Relaxed structures: BaScCuTe3

Films of BaScCuTe3 were cut with (001), (010) or (110) faces. Each has the bulk's composition, and bare surfaces. Indices refer to the conventional cell of the ordered crystal (P21/m). The in-plane lattice was held at the bulk's, and all atoms relaxed.

The (001) surface of BaScCuTe3 (P21/m), 9.2 Å film, relaxed in HSE06:
12
Lattice="9.0856 0 0 0 4.3331 0 0 0 19.7574" pbc="T T F"
Te 1.603 3.25 6.385
Te 6.823 3.25 6.462
Sc 8.734 1.083 6.92
Ba 4.233 1.083 7.392
Cu 1.293 3.25 9.025
Te 8.907 1.083 9.701
Te 3.769 3.25 10.056
Cu 2.298 1.083 10.733
Ba 8.443 3.25 12.365
Sc 3.942 3.25 12.838
Te 5.853 1.083 13.295
Te 1.988 1.083 13.372

The (001) surface of BaScCuTe3 (P21/m), 9.2 Å film, relaxed in PBEsol:
12
Lattice="8.951 0 0 0 4.2602 0 0 0 19.7574" pbc="T T F"
Te 1.609 3.195 6.439
Te 6.712 3.195 6.533
Sc 8.619 1.065 6.956
Ba 4.164 1.065 7.427
Cu 1.276 3.195 9.039
Te 8.778 1.065 9.709
Te 3.71 3.195 10.048
Cu 2.262 1.065 10.719
Ba 8.324 3.195 12.331
Sc 3.869 3.195 12.802
Te 5.777 1.065 13.225
Te 1.928 1.065 13.318

The (001) surface of BaScCuTe3 (P21/m), 9.2 Å film, relaxed in r2SCAN:
12
Lattice="9.1398 0 0 0 4.3264 0 0 0 19.7574" pbc="T T F"
Te 1.617 3.245 6.406
Te 6.863 3.245 6.477
Sc 8.79 1.082 6.923
Ba 4.26 1.082 7.382
Cu 1.311 3.245 9.032
Te 8.99 1.082 9.702
Te 3.762 3.245 10.055
Cu 2.301 1.082 10.726
Ba 8.492 3.245 12.375
Sc 3.962 3.245 12.834
Te 5.889 1.082 13.281
Te 1.995 1.082 13.351

The (010) surface of BaScCuTe3 (P21/m), 8.5 Å film, relaxed in HSE06:
24
Lattice="9.7638 0.0081 0 -2.5585 8.7179 0 0 0 19.3906" pbc="T T F"
Te -0.788 5.685 6.035
Te 5.222 3.391 6.196
Te 3.559 8.113 6.187
Ba 1.763 3.038 6.639
Cu 7.652 3.668 6.921
Sc 1.242 7.117 7.291
Ba 5.713 6.244 8.049
Sc 5.89 1.491 8.167
Te 8.76 2.219 8.711
Cu -0.566 4.922 8.684
Te 3.101 0.593 8.796
Te 2.058 5.225 9.123
Te 5.147 3.501 10.267
Te 4.104 8.133 10.594
Cu 7.772 3.804 10.707
Te -1.554 6.507 10.679
Sc 1.315 7.235 11.223
Ba 1.492 2.482 11.342
Sc 5.963 1.609 12.1
Cu -0.446 5.058 12.469
Ba 5.442 5.688 12.751
Te 3.646 0.613 13.203
Te 1.984 5.335 13.195
Te 7.993 3.041 13.356

The (010) surface of BaScCuTe3 (P21/m), 8.5 Å film, relaxed in PBEsol:
24
Lattice="9.6034 0.0005 0 -2.5232 8.588 0 0 0 19.3906" pbc="T T F"
Te -0.827 5.545 6.108
Te 5.15 3.311 6.221
Te 3.453 7.95 6.208
Ba 1.726 2.992 6.689
Cu 7.502 3.571 7.067
Sc 1.171 6.991 7.371
Ba 5.629 6.143 8.034
Sc 5.811 1.428 8.191
Cu -0.566 4.823 8.715
Te 3.027 0.609 8.846
Te 8.644 2.139 8.786
Te 2.017 5.111 9.172
Te 5.063 3.477 10.218
Te 4.054 7.98 10.545
Te -1.564 6.45 10.605
Cu 7.646 3.766 10.675
Sc 1.269 7.16 11.2
Ba 1.451 2.446 11.357
Sc 5.909 1.598 12.02
Cu -0.422 5.017 12.324
Ba 5.355 5.596 12.701
Te 3.627 0.639 13.183
Te 1.93 5.278 13.17
Te 7.907 3.043 13.282

The (010) surface of BaScCuTe3 (P21/m), 8.5 Å film, relaxed in r2SCAN:
24
Lattice="9.7618 -0.0026 0 -2.5677 8.7717 0 0 0 19.3906" pbc="T T F"
Te -0.835 5.717 6.069
Te 5.255 3.42 6.175
Te 3.526 8.144 6.179
Ba 1.76 3.061 6.628
Cu 7.633 3.713 7.006
Sc 1.208 7.157 7.31
Ba 5.709 6.289 8.047
Sc 5.887 1.5 8.137
Te 8.752 2.223 8.718
Cu -0.596 4.925 8.701
Te 3.088 0.609 8.78
Te 2.019 5.246 9.129
Te 5.175 3.524 10.261
Te 4.106 8.16 10.61
Cu 7.79 3.844 10.69
Te -1.558 6.546 10.672
Ba 1.485 2.481 11.343
Sc 1.307 7.269 11.254
Sc 5.986 1.612 12.08
Cu -0.439 5.056 12.385
Ba 5.434 5.708 12.763
Te 3.668 0.625 13.212
Te 1.94 5.349 13.216
Te 8.03 3.052 13.322

The (110) surface of BaScCuTe3 (P21/m), 7.6 Å film, relaxed in HSE06:
24
Lattice="9.7638 0.0073 0 -2.5585 9.7354 0 0 0 20.2312" pbc="T T F"
Te 5.183 3.135 6.478
Ba 1.616 2.758 6.701
Cu 7.6 3.294 7.326
Te -0.936 5.564 7.292
Te 0.414 9.509 7.685
Sc 5.664 0.882 8.04
Te 8.671 1.279 8.463
Te 3.791 7.84 8.604
Sc 1.015 6.96 8.861
Cu -0.567 3.855 9.369
Ba 5.671 5.058 9.413
Te 2.117 4.236 9.582
Te 5.086 1.661 10.649
Ba 1.531 0.839 10.818
Cu 7.769 2.043 10.863
Sc 3.628 8.673 11.37
Te 0.853 7.793 11.627
Te 8.295 4.626 11.769
Sc 1.538 5.016 12.191
Te 4.23 6.123 12.547
Te 8.139 0.333 12.939
Cu -0.398 2.603 12.906
Ba 5.587 3.139 13.53
Te 2.02 2.762 13.753

The (110) surface of BaScCuTe3 (P21/m), 7.6 Å film, relaxed in PBEsol:
24
Lattice="9.6034 0.0005 0 -2.5232 9.5866 0 0 0 20.2312" pbc="T T F"
Te 5.093 3.082 6.497
Ba 1.556 2.707 6.744
Te -0.939 5.384 7.306
Cu 7.44 3.149 7.446
Te 0.326 9.341 7.757
Sc 5.552 0.844 8.057
Te 8.528 1.166 8.533
Te 3.68 7.668 8.573
Sc 0.934 6.815 8.929
Cu -0.562 3.738 9.386
Ba 5.583 4.967 9.39
Te 2.077 4.121 9.602
Te 5.003 1.68 10.629
Ba 1.497 0.834 10.841
Cu 7.642 2.063 10.845
Sc 3.622 8.573 11.302
Te 8.155 4.636 11.698
Te 0.877 7.72 11.659
Sc 1.528 4.957 12.174
Te 4.231 6.046 12.474
Cu -0.36 2.653 12.786
Te 8.019 0.418 12.925
Ba 5.524 3.094 13.487
Te 1.987 2.719 13.734

The (110) surface of BaScCuTe3 (P21/m), 7.6 Å film, relaxed in r2SCAN:
24
Lattice="9.7618 -0.0024 0 -2.5677 9.7806 0 0 0 20.2312" pbc="T T F"
Te 5.225 3.149 6.475
Ba 1.613 2.771 6.688
Te -0.979 5.576 7.33
Cu 7.594 3.296 7.418
Te 0.402 9.551 7.665
Sc 5.68 0.882 8.04
Te 8.68 1.269 8.466
Te 3.785 7.866 8.596
Sc 0.997 7.004 8.865
Cu -0.604 3.843 9.382
Ba 5.65 5.074 9.419
Te 2.073 4.244 9.581
Te 5.122 1.672 10.651
Ba 1.545 0.842 10.812
Cu 7.8 2.073 10.849
Sc 3.631 8.693 11.366
Te 0.842 7.83 11.635
Te 8.277 4.645 11.765
Sc 1.515 5.034 12.191
Te 4.225 6.146 12.566
Cu -0.399 2.62 12.813
Te 8.174 0.34 12.901
Ba 5.582 3.145 13.543
Te 1.97 2.767 13.756
